Computed properties of YPt2NiB (P4/mmm)

This crystal was derived from YRh2NiB (P4/mmm) by replacing Rh by Pt.

How was it computed?
r2SCAN: meta-GGA DFT (our DFT code), gave the structure
HSE06: hybrid DFT (our DFT code), relaxed for itself
RPA@r2SCAN: random-phase approximation (VASP), at the r2SCAN geometry

Computing times, on virtual CPUs of a shared AMD EPYC server
Method | k-points | One run
r2SCAN (our DFT code) | 10×10×10 | 47 s on 1 CPU
r2SCAN (VASP) | 10×10×10 | not given
r2SCAN+SOC (VASP) | 10×10×10 | not given
r2SCAN+rVV10 (our DFT code) | 10×10×10 | 26 s on 1 CPU
HSE06 (our DFT code) | 8×8×8 | 42 s on 4 CPUs
HISS (our DFT code) | 8×8×8 | 40 s on 4 CPUs
RPA@r2SCAN (VASP) | n/a | not given
PBEsol+DMFT (w2dynamics) | 14×12×12 | not given
One run is the wall time to compute the 5-atom cell from scratch, at fixed geometry with those k-points, plus any analysis of its bands, orbitals and charges, which differs between methods. The RPA's time for a cell covers about twenty starts of its program, on the primitive cell and several k-meshes, which count as one run. DMFT's k-points and times are for primitive cells, which can have fewer atoms, and one run covers its bands and all the iterations of its loop.

A machine-learned potential finds that this structure, once disturbed, distorts and gains at least 115 meV per atom. The properties listed below are for a state with no moment on Ni. The RPA's numerical error is about 5 meV per atom in a crystal with a clear gap and 15 in one without, or at times three times that, so it doesn't resolve smaller differences. Its formation energies count from magnetic elements whose own energies can be 0.1 to 0.2 eV per atom off. HSE06 tends to make a metal's bands too wide and its moments too large, so a GGA is often nearer to measurement. The density of states is a broadened average over interpolated bands, and can be 20% or more from the value at the Fermi level itself.

Where are the atoms?
The crystal is tetragonal (P4/mmm). Its primitive cell in extended XYZ format, in Å:
5
Lattice="4.314 0 0 0 4.314 0 0 0 4.0222" pbc="T T T"
B 2.157 2.157 2.011
Ni 2.157 2.157 0
Y 0 0 0
Pt 0 2.157 2.011
Pt 2.157 0 2.011

What does the calculation predict?
Formation energy (eV/atom): r2SCAN gives −0.681, HSE06 gives −0.744, RPA@r2SCAN gives −0.638
Volume per atom (Å³): r2SCAN gives 14.97, HSE06 gives 14.90
Density of states at E_F (states/eV per atom): r2SCAN gives 0.60, HSE06 gives 0.44
Highest phonon at Γ (cm⁻¹): r2SCAN gives 495, HSE06 gives 470

It has no band gap in r2SCAN. It has none in HSE06 or HISS either. BLYP in the program VASP disagrees on the volume per atom, giving 16.05 Å³. Dynamical mean-field theory (PBEsol+DMFT in w2dynamics; U = 8.5 eV and J = 0.93 eV on Ni d) describes the paramagnet at 600 K. Such results depend on U and J. The paramagnet is a Fermi liquid. It has a mass enhancement of 1.1 and no large unscreened d moment.

What is known of its stability?
At 0 K, r2SCAN finds it unstable, with imaginary vibration at the zone centre (down to 91i cm⁻¹), though GAM in the program VASP finds no imaginary vibration at the zone centre.